PdCoAu6 (I4/mmm)

This crystal was derived from PdNiAu6 (I4/mmm) by replacing Ni by Co.

Method
PBEsol: plane-wave DFT (VASP), gave the structure
PET-OMat-S: machine-learned potential, relaxed for itself
r2SCAN: meta-GGA DFT (GPAW), at the PBEsol geometry
MVS: meta-GGA DFT (VASP), at the PBEsol geometry

Computing times, on virtual CPUs of a shared Intel Xeon server
Method | k-points | One run
PBEsol (VASP) | 9×9×9 | not given
r2SCAN (GPAW) | 9×9×9 | 65 min on 8 CPUs
MVS (VASP) | 9×9×9 | not given
PET-OMat-S | n/a | under 1 s on 1 CPU
PBEsol+DMFT (w2dynamics) | 10×10×10 | not given
One run is the wall time to compute the 8-atom cell from scratch, at fixed geometry with those k-points, plus any analysis of its bands, orbitals and charges, which differs between methods. DMFT's k-points and times are for primitive cells, which can have fewer atoms, and one run covers its bands and all the iterations of its loop.

MVS is the meta-GGA “made very simple”, a forerunner of SCAN. The density of states is a broadened average over interpolated bands, and can be 20% or more from the value at the Fermi level itself. The spins were started parallel, and another order may lie lower.

Structure
The crystal is tetragonal (I4/mmm). Its primitive cell in fractional coordinates:
a, b, c = 3.992, 3.992, 8.49 Å; α, β, γ = 103.6°, 76.4°, 90°
Co 0 0 0
Pd 0.5 0.5 0
Au 0.2508 0.7492 0.4985
Au 0.7492 0.2508 0.5015
Au 0.6176 0.8824 0.7648
Au 0.3824 0.1176 0.2352
Au 0.1176 0.3824 0.7648
Au 0.8824 0.6176 0.2352

Properties
Formation energy (eV/atom): PBEsol gives 0.063, PET-OMat-S gives 0.045
Spin moment per atom (μB): PBEsol gives 0.25, r2SCAN gives 0.26, MVS gives 0.27
Volume per atom (Å³): PBEsol gives 15.95, PET-OMat-S gives 16.87
Bulk modulus (GPa): PET-OMat-S gives 137
Density of states at E_F (states/eV per atom): PBEsol gives 0.81, r2SCAN gives 0.49, MVS gives 0.66

It has no band gap in PBEsol. In Quantum ESPRESSO, PBEsol gives a density of states at E_F of 0.88 states/eV per atom. The force field EAM disagrees on the bulk modulus, giving 175 GPa. Dynamical mean-field theory (PBEsol+DMFT in w2dynamics; U = 7.3 eV and J = 0.88 eV on Co d; U = 5.1 eV and J = 0.7 eV on Pd d) describes the paramagnet at 600 K. Such results depend on U and J. The paramagnet is a bad metal, in which d electrons of Co scatter too strongly to form quasiparticles, so it has no mass enhancement. It has unscreened d moments of up to 1.8 μB.

Stability
At 0 K, PET-OMat-S finds no imaginary vibration in a supercell of 32 atoms. In PBEsol it is unstable against its elements.